Ga4Sb3As7 (R3)

This crystal was modelled from Ga4Al3As7 (R3; itself made from GaAs by substitution) by replacing Al by Sb.

VASP relaxed the cell in r2SCAN, with PBE PAW potentials (Ga_d, As, Sb), a 520 eV cutoff, Gaussian smearing of 0.1 eV. That geometry also served for the hybrid HSE06 (VASP). A copy was also relaxed with PBEsol (VASP).

Computing times, on virtual CPUs of a shared Intel Xeon server
Method | k-points | One run
r2SCAN (VASP) | 5×5×5 | not given
r2SCAN (GPAW) | 5×5×5 | 7.9 min on 8 CPUs
PBEsol (VASP) | 5×5×5 | not given
revTPSS (VASP) | 5×5×5 | not given
MS0 (VASP) | 5×5×5 | not given
PBEsol0 (VASP) | 3×3×3 | not given
HSE06 (VASP) | 3×3×3 | not given
One run is the wall time to compute the 14-atom cell from scratch, at fixed geometry with those k-points, plus any analysis of its bands, orbitals and charges, which differs between methods.

An atom moved by 0.8 Å as the cell relaxed, so its bonds may not be those that it was built with. A machine-learned potential finds that this structure, once disturbed, distorts and gains at least 10 meV per atom. Spin-orbit coupling is left out of the properties listed below, though the crystal holds Sb.

Property | r2SCAN | HSE06 | PBEsol
Band gap (eV) | 0.24 | 0.46 | 0.00
Formation energy (eV/atom) | −0.088 | n/a | −0.002
Volume per atom (Å³) | 26.10 | n/a | 25.59

At 0 K, the machine-learned potential MACE-MPA-0 finds almost no stiffness against one strain.

The crystal is trigonal (R3). Its primitive cell in POSCAR format:
Ga4Sb3As7
1.0
5.2281 3.0184 3.8588
-5.2281 3.0184 3.8588
0 -6.0369 3.8588
Sb Ga As
3 4 7
Direct
0.4082 0.1461 0.0399
0.1461 0.0399 0.4082
0.0399 0.4082 0.1461
0.819 0.819 0.819
0.5902 0.7356 0.3001
0.3001 0.5902 0.7356
0.7356 0.3001 0.5902
0.5174 0.7996 0.963
0.2755 0.7042 0.4192
0.963 0.5174 0.7996
0.7042 0.4192 0.2755
0.4192 0.2755 0.7042
0.0322 0.0322 0.0322
0.7996 0.963 0.5174